Crystal record: Cr8B3C (C2)

Cr8B3C was modelled from Cr2B (Fddd) by replacing 25% of the B by C in an ordered pattern.

VASP relaxed the cell in r2SCAN, with PBE PAW potentials (B, C, Cr), a 520 eV cutoff, Gaussian smearing of 0.1 eV. A copy was also relaxed with PBEsol (VASP) and the machine-learned potential PET-OMat-S.

Computing times, on virtual CPUs of a shared Intel Xeon server
Method | k-points | One run
r2SCAN (VASP) | 9×9×9 | not given
r2SCAN (GPAW) | 9×9×9 | 31 min on 8 CPUs
PBEsol (VASP) | 9×9×9 | not given
MVS (VASP) | 9×9×9 | not given
PET-OMat-S | n/a | under 1 s on 1 CPU
PBEsol+DMFT (w2dynamics) | 10×10×10 | not given
One run is the wall time to compute the 12-atom cell from scratch, at fixed geometry with those k-points, plus any analysis of its bands, orbitals and charges, which differs between methods. DMFT's k-points and times are for primitive cells, which can have fewer atoms, and one run covers its bands and all the iterations of its loop.

The properties listed below are for a state with no moment on Cr. The formation energy's elemental references include diamond-cubic C. The density of states is a broadened average over interpolated bands, and can be 20% or more from the value at the Fermi level itself. The k-mesh alone can make changes of about 3% in the density of states, so its trend here is hardly resolved.

The crystal is monoclinic, C2 (No. 5), with a = 4.165 Å, b = 14.389 Å, c = 4.175 Å, β = 119.3°. Its sites are C 2b (0, 0.8758, 1/2); B 2a (0, 0.3742, 0), 2b (0, 0.6239, 1/2), 2a (0, 0.6253, 0); Cr 4c (0.339, 0.2513, 0.174), 4c (0.171, 0.4987, 0.335), 2b (0, 0.1683, 1/2), 2a (0, 0.0824, 0), 2b (0, 0.3337, 1/2), 2a (0, 0.9164, 0).

At 0 K, PET-OMat-S finds it unstable, with imaginary vibration at the zone centre (down to 184i cm⁻¹). Its r2SCAN energy of mixing from Cr2B and Cr2C in the Fddd structure is −14 meV/atom.

Formation energy (eV/atom): r2SCAN gives −0.094, PBEsol gives −0.331, PET-OMat-S gives −0.294
Volume per atom (Å³): r2SCAN gives 9.09, PBEsol gives 8.99, PET-OMat-S gives 9.28
Density of states within 0.4 eV of E_F (states/eV per atom): r2SCAN gives 0.75, PBEsol gives 0.80

It has no band gap in r2SCAN, and the states at the Fermi level are mainly Cr d. Dynamical mean-field theory (PBEsol+DMFT in w2dynamics; U = 4.5 eV and J = 0.7 eV on Cr d) describes the paramagnet at 600 K. Such results depend on U and J. The paramagnet is a Fermi liquid. It has a mass enhancement of 1.2 and no large unscreened d moment.